Relaxed structures: TaW

In TaW, every Ta atom was replaced by Ti or V. Each began in the structure of TaW, and the atoms and the lattice relaxed within its symmetry.

TaW (Cmmm), relaxed in SCAN (VASP):
{"group": "Cmmm", "cell": {"a": 3.196, "b": 4.579, "c": 4.471}, "sites": [["Ta", "2a", 0, 0, 0], ["W", "2c", 0, 0.5, 0.5]]}

TaW (Cmmm), relaxed in MS-PBEl (VASP):
{"group": "Cmmm", "cell": {"a": 3.21, "b": 4.584, "c": 4.506}, "sites": [["Ta", "2a", 0, 0, 0], ["W", "2c", 0, 0.5, 0.5]]}

TaW (Cmmm), relaxed in HSE06 (our DFT code):
{"group": "Cmmm", "cell": {"a": 3.229, "b": 4.631, "c": 4.481}, "sites": [["Ta", "2a", 0, 0, 0], ["W", "2c", 0, 0.5, 0.5]]}

TiW (Cmmm), relaxed in SCAN (VASP):
{"group": "Cmmm", "cell": {"a": 3.15, "b": 4.488, "c": 4.423}, "sites": [["Ti", "2a", 0, 0, 0], ["W", "2c", 0, 0.5, 0.5]]}

TiW (Cmmm), relaxed in MS-PBEl (VASP):
{"group": "Cmmm", "cell": {"a": 3.163, "b": 4.531, "c": 4.45}, "sites": [["Ti", "2a", 0, 0, 0], ["W", "2c", 0, 0.5, 0.5]]}

TiW (Cmmm), relaxed in HSE06 (our DFT code):
{"group": "Cmmm", "cell": {"a": 3.188, "b": 4.5, "c": 4.452}, "sites": [["Ti", "2a", 0, 0, 0], ["W", "2c", 0, 0.5, 0.5]]}

VW (Cmmm), relaxed in MS-PBEl (VASP):
{"group": "Cmmm", "cell": {"a": 3.082, "b": 4.438, "c": 4.26}, "sites": [["V", "2a", 0, 0, 0], ["W", "2c", 0, 0.5, 0.5]]}

VW (Cmmm), held on the lattice of TaW, relaxed in r2SCAN (our DFT code):
{"group": "Cmmm", "cell": {"a": 3.227, "b": 4.614, "c": 4.509}, "sites": [["V", "2a", 0, 0, 0], ["W", "2c", 0, 0.5, 0.5]]}

VW (Cmmm), held on the lattice of TaW, relaxed in PBEsol (our DFT code):
{"group": "Cmmm", "cell": {"a": 3.206, "b": 4.577, "c": 4.497}, "sites": [["V", "2a", 0, 0, 0], ["W", "2c", 0, 0.5, 0.5]]}

VW (Cmmm), held on the lattice of TaW, relaxed in LDA (VASP):
{"group": "Cmmm", "cell": {"a": 3.188, "b": 4.544, "c": 4.473}, "sites": [["V", "2a", 0, 0, 0], ["W", "2c", 0, 0.5, 0.5]]}

VW (Cmmm), held on the lattice of TaW, relaxed in SCAN (VASP):
{"group": "Cmmm", "cell": {"a": 3.196, "b": 4.579, "c": 4.471}, "sites": [["V", "2a", 0, 0, 0], ["W", "2c", 0, 0.5, 0.5]]}

VW (Cmmm), held on the lattice of TaW, relaxed in MS-PBEl (VASP):
{"group": "Cmmm", "cell": {"a": 3.21, "b": 4.584, "c": 4.505}, "sites": [["V", "2a", 0, 0, 0], ["W", "2c", 0, 0.5, 0.5]]}

VW (Cmmm), held on the lattice of TaW, relaxed in HSE06 (our DFT code):
{"group": "Cmmm", "cell": {"a": 3.229, "b": 4.63, "c": 4.481}, "sites": [["V", "2a", 0, 0, 0], ["W", "2c", 0, 0.5, 0.5]]}
